Relaxed structures: InGa2P3

In InGa2P3 at 8 GPa, every In atom was replaced by Al or Sb. Each began in the structure of InGa2P3, and the atoms and the lattice relaxed at 8 GPa within its symmetry.

AlGa2P3 (Imm2), at 8 GPa, relaxed in PBEsol (VASP):
{"group": "Imm2", "cell": {"a": 3.753, "b": 11.26, "c": 5.307}, "sites": [["Al", "2a", 0, 0, 0.9998], ["Ga", "4d", 0, 0.333, 0], ["P", "2b", 0, 0.5, 0.2485], ["P", "4d", 0, 0.1671, 0.2508]]}

SbGa2P3 (Imm2), at 8 GPa, relaxed in PBEsol (VASP):
{"group": "Imm2", "cell": {"a": 3.658, "b": 15.306, "c": 3.629}, "sites": [["Ga", "4d", 0, 0.3329, 0.8753], ["P", "2b", 0, 0.5, 0.8744], ["P", "4d", 0, 0.1711, 0.8755], ["Sb", "2a", 0, 0, 0.8742]]}
